Trigonal Ru2IrNiAl4 from first principles

This crystal was built from Ru2CoNiAl4 (R-3m; itself made from RuNiAl2 by substitution) by replacing Co by Ir.

We optimised the atoms and lattice with plane-wave PBEsol in GPAW, keeping the symmetry. For comparison we relaxed it with the machine-learned potential PET-OMat-S and PBE (VASP).

Computing times, on virtual CPUs of a shared server
Method | k-points | One run
PBEsol (GPAW) | 10×10×10 | 3.4 min on 8 CPUs
PBE (VASP) | 10×10×10 | not given
PET-OMat-S | n/a | under 1 s on 1 CPU
One run is the wall time to compute the 8-atom cell from scratch, at fixed geometry with those k-points, plus any analysis of its bands, orbitals and charges, which differs between methods.

The density of states is a broadened average over interpolated bands, and can be 20% or more from the value at the Fermi level itself. The properties listed below are for a state with no moment on Ni.

data_Ru2IrNiAl4
_symmetry_space_group_name_H-M 'R-3m'
_symmetry_Int_Tables_number 166
_cell_length_a 4.181
_cell_length_b 4.181
_cell_length_c 20.446
_cell_angle_alpha 90
_cell_angle_beta 90
_cell_angle_gamma 120
loop_
_atom_site_label
_atom_site_fract_x
_atom_site_fract_y
_atom_site_fract_z
Al1 0 0 0.1239
Al2 0 0 0.3743
Ir1 0 0 0.5
Ni1 0 0 0
Ru1 0 0 0.252

Method | Formation energy (eV/atom) | Volume per atom (Å³) | Bulk modulus (GPa) | Density of states at E_F (states/eV per atom)
PBEsol | −0.762 | 12.89 | n/a | 0.18
PET-OMat-S | −0.783 | 13.18 | 195 | n/a
PBE | −0.782 | 13.21 | n/a | 0.19

It has no band gap in PBEsol.

At 0 K, PET-OMat-S finds no imaginary vibration in a supercell of 32 atoms.